Relaxed structures: Nb2MoAl12

In Nb2MoAl12, every Mo atom was replaced by Ta or W. Each began in the structure of Nb2MoAl12, and the atoms and the lattice relaxed within its symmetry.

TaNb2Al12 (Cm), relaxed in PBEsol (VASP):
{"group": "Cm", "cell": {"a": 5.361, "b": 17.909, "c": 5.325, "beta": 100.88}, "sites": [["Al", "2a", 0.0418, 0.5, 0.1641], ["Al", "2a", 0.167, 0, 0.5459], ["Al", "4b", 0.0308, 0.2513, 0.0647], ["Al", "4b", 0.1714, 0.4227, 0.7081], ["Al", "4b", 0.1866, 0.2642, 0.5777], ["Al", "4b", 0.1884, 0.1263, 0.8022], ["Al", "4b", 0.3244, 0.3781, 0.2431], ["Nb", "4b", 0.3331, 0.1329, 0.3244], ["Ta", "2a", 0.0284, 0, 0.0286]]}

Nb2WAl12 (Cm), relaxed in PBEsol (VASP):
{"group": "Cm", "cell": {"a": 5.318, "b": 17.909, "c": 5.27, "beta": 100.24}, "sites": [["Al", "2a", 0.0236, 0.5, 0.1628], ["Al", "2a", 0.1582, 0, 0.5328], ["Al", "4b", 0.0329, 0.2509, 0.0754], ["Al", "4b", 0.1725, 0.4239, 0.7022], ["Al", "4b", 0.1887, 0.1242, 0.8111], ["Al", "4b", 0.2045, 0.2661, 0.5852], ["Al", "4b", 0.3229, 0.381, 0.2282], ["Nb", "4b", 0.3352, 0.1346, 0.3334], ["W", "2a", 0.0116, 0, 0.013]]}
